Relaxed structures: HfSiO4

Superlattices of HfSiO4 and HfGeO4 were built with (001) interfaces. Each has n planes of Si and then n of Ge, and n was varied. Indices refer to the conventional cell of the ordered crystal (Cmmm). Each stands free: its atoms and lattice relaxed, so the two kinds of layer share one in-plane lattice. The two pure crystals are given unstrained, in the same structure.

Hf2SiGeO8 (Cmmm), 1 + 1 superlattice, relaxed in PBEsol (VASP):
{"group": "Cmmm", "cell": {"a": 6.414, "b": 6.555, "c": 5.994}, "sites": [["Ge", "2d", 0, 0, 0.5], ["Hf", "4l", 0, 0.5, 0.2461], ["O", "4g", 0.2196, 0.5, 0], ["O", "4h", 0.2097, 0.5, 0.5], ["O", "8n", 0, 0.1817, 0.2368], ["Si", "2a", 0, 0, 0]]}

Hf2SiGeO8 (Cmmm), 2 + 2 superlattice, relaxed in PBEsol (VASP):
{"group": "Cmmm", "cell": {"a": 6.414, "b": 6.558, "c": 11.984}, "sites": [["Ge", "4k", 0, 0, 0.3705], ["Hf", "2b", 0, 0.5, 0], ["Hf", "2c", 0, 0.5, 0.5], ["Hf", "4l", 0, 0.5, 0.2457], ["O", "4i", 0, 0.178, 0], ["O", "4j", 0, 0.1851, 0.5], ["O", "8n", 0, 0.1818, 0.2394], ["O", "8o", 0.2097, 0.5, 0.3726], ["O", "8o", 0.2197, 0.5, 0.1225], ["Si", "4k", 0, 0, 0.1205]]}
